Relaxed structures: RuCoPbO6

One point defect at a time was put into RuCoPbO6: O vacancy; Ru interstitial; He interstitial. The perfect cell has 27 atoms. Its lattice was held, and the atoms relaxed.

A neutral O vacancy in RuCoPbO6 (P312), 27-atom cell, spin-polarized, relaxed in r2SCAN:
26
Lattice="2.5191 -4.3633 -4.9114 -5.0383 0 -4.9114 2.5191 4.3633 -4.9114" pbc="T T T"
O -1.623 -2.706 -11.288
O -1.53 2.683 -11.341
O 3.145 -0.033 -11.246
Pb 0.017 -0.016 -9.796
O 1.562 -2.618 -8.427
O -1.033 -1.703 -8.427
O -3.078 -0.071 -8.437
O 2.002 0.031 -8.41
O -0.949 1.705 -8.439
O 1.519 2.665 -8.413
Co 2.539 -1.442 -7.382
Ru -2.534 1.469 -7.401
Co -0.032 2.933 -7.376
Ru 0.04 -2.906 -7.325
Co -2.413 -1.402 -7.303
Ru 2.365 1.422 -7.222
O 3.24 -0.036 -6.377
O -1.574 2.761 -6.371
O -1.588 -2.715 -6.32
O 0.982 -1.575 -6.32
O -1.972 0.017 -6.263
O 0.837 1.663 -6.293
Pb -4.903 -0.07 -4.962
Pb -0.076 -0.039 -4.773
O 1.504 2.67 -3.554
O -3.065 -0.02 -3.511

A neutral O vacancy in RuCoPbO6 (P312), 27-atom cell, spin-polarized, relaxed in PBEsol (doubtful):
26
Lattice="2.5223 -4.3687 -4.9365 -5.0446 0 -4.9365 2.5223 4.3687 -4.9365" pbc="T T T"
O -1.631 -2.702 -11.358
O 3.136 -0.017 -11.338
O -1.516 2.655 -11.335
Pb -2.471 4.302 -9.879
Pb 0.019 -0.024 -9.826
O 1.544 -2.585 -8.47
O -1.1 -1.753 -8.455
O -3.071 -0.097 -8.451
O 2.079 0.046 -8.47
O -0.966 1.702 -8.442
O 1.526 2.697 -8.425
Ru 0.018 -2.899 -7.402
Co 2.556 -1.436 -7.427
Ru -2.529 1.435 -7.384
Co -0.027 2.944 -7.422
Co -2.477 -1.442 -7.325
Ru 2.439 1.456 -7.292
O -1.572 -2.687 -6.361
O 0.987 -1.566 -6.416
O 3.25 -0.055 -6.432
O 0.864 1.689 -6.389
O -1.552 2.755 -6.418
O -2.018 0.018 -6.285
Pb -0.015 -0.01 -4.829
O -3.084 -0.021 -3.519
O 1.508 2.635 -3.55

A neutral He interstitial in RuCoPbO6 (P312), 27-atom cell, spin-polarized, relaxed in r2SCAN:
{"group": "R32", "cell": {"a": 8.727, "c": 14.734}, "sites": [["Co", "9d", 0, 0.3345, 0], ["He", "3a", 0, 0, 0], ["O", "18f", 0.0726, 0.5332, 0.7381], ["O", "18f", 0.0766, 0.534, 0.4045], ["O", "18f", 0.0792, 0.5362, 0.0699], ["Pb", "3b", 0, 0, 0.5], ["Pb", "6c", 0, 0, 0.1727], ["Ru", "9d", 0, 0.6681, 0]]}

A neutral He interstitial in RuCoPbO6 (P312), 27-atom cell, spin-polarized, relaxed in PBEsol:
{"group": "R32", "cell": {"a": 8.737, "c": 14.81}, "sites": [["Co", "9d", 0, 0.3343, 0], ["He", "3a", 0, 0, 0], ["O", "18f", 0.072, 0.5325, 0.7366], ["O", "18f", 0.0751, 0.5329, 0.4035], ["O", "18f", 0.0774, 0.5351, 0.0689], ["Pb", "3b", 0, 0, 0.5], ["Pb", "6c", 0, 0, 0.1727], ["Ru", "9d", 0, 0.6678, 0]]}
